Relaxed structures: Si5C4Ge

One point defect at a time was put into Si5C4Ge: Ge-on-C antisite (site 3 of 4); Ge interstitial. The perfect cell has 30 atoms. Its lattice was held, and the atoms relaxed.

Si5C4Ge (Cm), relaxed in PBEsol (Quantum ESPRESSO):
{"group": "Cm", "cell": {"a": 10.762, "b": 3.155, "c": 8.003, "beta": 119.08}, "sites": [["C", "2a", 0.0099, 0, 0.007], ["C", "2a", 0.0923, 0.5, 0.3737], ["C", "2a", 0.309, 0.5, 0.2248], ["C", "2a", 0.389, 0, 0.5903], ["Ge", "2a", 0.1927, 0, 0.791], ["Si", "2a", 0.1073, 0.5, 0.1449], ["Si", "2a", 0.1911, 0, 0.5036], ["Si", "2a", 0.3365, 0.5, 0.0106], ["Si", "2a", 0.4064, 0, 0.3615], ["Si", "2a", 0.4658, 0.5, 0.7428]]}

A neutral Ge-on-C antisite (site 3 of 4) in Si5C4Ge (Cm), 30-atom cell, relaxed in PBEsol (Quantum ESPRESSO):
30
Lattice="-5.3809 -4.7327 -0.0094 -5.3809 4.7327 -0.0094 3.9015 0 -6.9881" pbc="T T T"
C -1.501 -1.535 -6.959
C -1.251 1.578 -6.982
C -1.501 4.69 -6.959
Si -3.361 -1.505 -6.945
Si 2.02 -0.072 -6.935
Si -1.207 -3.155 -6.049
Si -0.874 -0.006 -5.983
Si -0.874 3.161 -5.983
Ge -4.44 1.578 -5.467
C -4.415 -1.62 -5.419
C 0.966 0.042 -5.41
Si -3.929 -3.155 -4.447
C -1.876 -0.027 -4.377
C -1.876 3.182 -4.377
C -2.008 -3.155 -4.344
Si -3.801 -0.215 -4.315
Si -3.801 3.37 -4.315
Si -1.338 -1.585 -3.481
Si -6.719 0.008 -3.491
Si -1.382 1.578 -3.494
C -5.005 -3.155 -2.865
C -4.965 -0.029 -2.798
C -4.965 3.184 -2.798
Si -4.796 -1.608 -1.767
Si 0.585 0.031 -1.758
Si -4.638 1.578 -1.821
Ge -7.918 -0.013 -1.552
Ge -2.537 -1.565 -1.542
Ge -2.419 1.578 -1.466
Si -6.968 1.578 -0.213

A neutral Ge interstitial in Si5C4Ge (Cm), 30-atom cell, relaxed in PBEsol (Quantum ESPRESSO):
31
Lattice="-5.3809 -4.7327 -0.0094 -5.3809 4.7327 -0.0094 3.9015 0 -6.9881" pbc="T T T"
Si -3.245 -1.686 -6.962
C -1.37 -1.635 -6.922
C -6.624 0.112 -6.892
Si -3.669 1.265 -6.764
Si 2.312 -0.184 -6.709
Si -0.881 -3.125 -5.89
Si -0.804 -0.137 -5.922
Si -0.682 3.36 -5.828
C -4.257 -1.614 -5.391
C 1.05 -0.009 -5.376
C -4.518 1.525 -5.194
Si -3.788 -0.071 -4.461
Si -3.82 3.145 -4.49
Si -3.849 -3.189 -4.415
C -1.859 -0.006 -4.382
C -1.947 -3.196 -4.337
C -1.877 3.138 -4.329
Si -1.302 -1.6 -3.558
Si -6.732 -0.016 -3.452
Si -1.298 1.543 -3.459
C -4.922 3.174 -2.957
C -4.944 -0.144 -2.947
C -4.906 -3.196 -2.841
Si -4.524 1.511 -2.223
Si -4.764 -1.631 -1.774
Si 0.655 -0.05 -1.782
Ge -2.522 -1.365 -1.695
Ge -7.882 -0.138 -1.501
Ge -2.363 1.267 -1.446
Ge -5.247 1.699 -0.171
C -6.895 2.829 -0.21
